Ag2Co2TeO6 (C2/m)

The starting structure is that of Na2Cu2TeO6 (C2/m), with Cu replaced by Co, and Na replaced by Ag.

Method
VASP relaxed the atoms and the lattice in PBE+U, with PBE PAW potentials (O, Co, Ag, Te), a 520 eV cutoff, Gaussian smearing of 0.05 eV, U = 3.32 eV on Co d and 5×5×2 k-points along the computed cell's own vectors. r2SCAN was run once at that geometry, with no U, from the same starting spins. The spins are collinear and spin–orbit coupling is left out, so no moment has an orbital part. An atom's moment is the part within a sphere round it, so the atoms' moments needn't add up to the cell's. In a test, such moments on V to Ni lay typically 0.2 to 0.4 μB from measured ordered moments. In a test, a search of spin orders like the one below ended with antiparallel spins for three in four known antiferromagnets, and with parallel ones for seven in eight ferromagnets.

Computing times, on virtual CPUs of a shared server
Method | k-points | Work | Runs | Total CPU time
PBE+U (VASP) | 5×5×2 | 1 cell of 22 atoms, relaxed | 16 | 12 h
r2SCAN (VASP) | 5×5×2 | 1 cell of 22 atoms, fixed geometry | 1 | 1.7 h
A total includes any relaxation, mostly from another method's geometry, and further runs for band edges, spin states, other properties or references, whose cells and meshes can differ.

The atoms moved far, or the cell changed much in shape, as it relaxed. So its bonds may not be those of the starting structure. The PBE+U formation energy is against the pure elements, each relaxed by the same method but with no U on Co. It includes the fitted corrections of Wang et al. (2021) that the Materials Project uses: −0.687 eV for each O and −1.638 eV for each Co. In a test on known compounds, such values lay typically 0.05 eV per atom from measured enthalpies, and over 0.18 in one case of ten. It doesn't show whether the crystal is stable against other compounds.

Structure
The crystal is monoclinic (C2/m). Its 22-atom cell in extended XYZ format, in Å:
22
Lattice="-5.1266 0 -1.6547 -2.5633 4.6789 -0.8274 1.3647 0 -12.827" pbc="T T T"
O -0.863 0 -9.18
O -3.636 1.486 -10.021
O -2.217 0 -11.716
O -1.073 3.193 -9.194
O -2.006 3.193 -11.702
O -4.57 1.486 -12.529
O -1.545 0 -2.766
O -4.319 1.486 -3.607
O -2.899 0 -5.302
O -1.756 3.193 -2.78
O -2.689 3.193 -5.288
O -5.252 1.486 -6.116
Co -1.54 1.52 -10.448
Co -4.103 3.159 -11.275
Co -2.222 1.52 -4.034
Co -4.785 3.159 -4.862
Ag -5.127 1.513 -1.655
Ag -2.563 3.166 -0.827
Ag -4.444 1.513 -8.068
Ag -1.881 3.166 -7.241
Te 1.024 0 -9.62
Te 0.341 0 -3.207

Spin moments in μB, in the same order of atoms:
PBE+U: 0.00 0.00 0.00 0.00 0.00 0.00 0.00 0.00 0.00 0.00 0.00 0.00 2.71 −2.71 −2.71 2.71 0.00 0.00 0.00 0.00 0.00 0.00
r2SCAN: 0.00 0.00 0.00 0.00 0.00 0.00 0.00 0.00 0.00 0.00 0.00 0.00 2.68 −2.68 −2.68 2.68 0.00 0.00 0.00 0.00 0.00 0.00

Results
Property | Method and value
Net spin moment of the 22-atom cell | PBE+U gives 0.00 μB, r2SCAN gives 0.00 μB
Formation energy | PBE+U gives −1.175 eV/atom
Volume | PBE+U gives 14.47 Å³ per atom

In PBE+U the state given has antiparallel spins that cancel, and a gap at the computed k-points. Its spins started with sizes of 4 μB on Co. The cell was doubled to hold this order. The crystal was first relaxed from a start with parallel spins, and two other patterns of signs were then tried at that geometry. The lower lay 4 meV per atom of Co below the first state, so it was relaxed in its turn and is the one given. The first had parallel spins, with a net moment of 12.00 μB for this cell. So small a difference leaves the true order open. The same was done from low starting moments on Co, which ended 140 meV per atom higher, with up to 1.0 μB on Co. The relaxation kept the symmetry of the atoms and their starting spins. Any distortions of under 0.02 Å were then averaged out.